Relaxed structures: TaNbCN

One point defect at a time was put into TaNbCN: N-on-C antisite; C-on-N antisite. The perfect cell has 36 atoms. Its lattice was held, and the atoms relaxed.

A neutral N-on-C antisite in TaNbCN (P3m1), 36-atom cell, relaxed in PBE (VASP):
{"group": "R3m", "cell": {"a": 9.018, "c": 17.246}, "sites": [["C", "3a", 0, 0, 0.3886], ["C", "3a", 0, 0, 0.7219], ["C", "18c", 0, 0.3323, 0.0553], ["N", "3a", 0, 0, 0.0547], ["N", "3a", 0, 0, 0.2221], ["N", "3a", 0, 0, 0.5559], ["N", "3a", 0, 0, 0.8901], ["N", "18c", 0.0008, 0.3341, 0.556], ["Nb", "9b", 0.222, 0.111, 0.8046], ["Nb", "9b", 0.2221, 0.4442, 0.1379], ["Nb", "9b", 0.2221, 0.4443, 0.8049], ["Ta", "9b", 0.222, 0.444, 0.9731], ["Ta", "9b", 0.2221, 0.111, 0.6397], ["Ta", "9b", 0.2222, 0.4444, 0.6394]]}

A neutral C-on-N antisite in TaNbCN (P3m1), 36-atom cell, relaxed in PBE (VASP):
{"group": "R3m", "cell": {"a": 9.018, "c": 17.246}, "sites": [["C", "3a", 0, 0, 0.0558], ["C", "3a", 0, 0, 0.3886], ["C", "3a", 0, 0, 0.7217], ["C", "3a", 0, 0, 0.8888], ["C", "18c", 0.0001, 0.3339, 0.7219], ["N", "3a", 0, 0, 0.2227], ["N", "3a", 0, 0, 0.556], ["N", "18c", 0.0015, 0.3335, 0.2227], ["Nb", "9b", 0.2219, 0.111, 0.1379], ["Nb", "9b", 0.2221, 0.4441, 0.4715], ["Nb", "9b", 0.2222, 0.4444, 0.1379], ["Ta", "9b", 0.2221, 0.111, 0.9727], ["Ta", "9b", 0.2221, 0.4443, 0.9732], ["Ta", "9b", 0.2222, 0.1111, 0.6398]]}
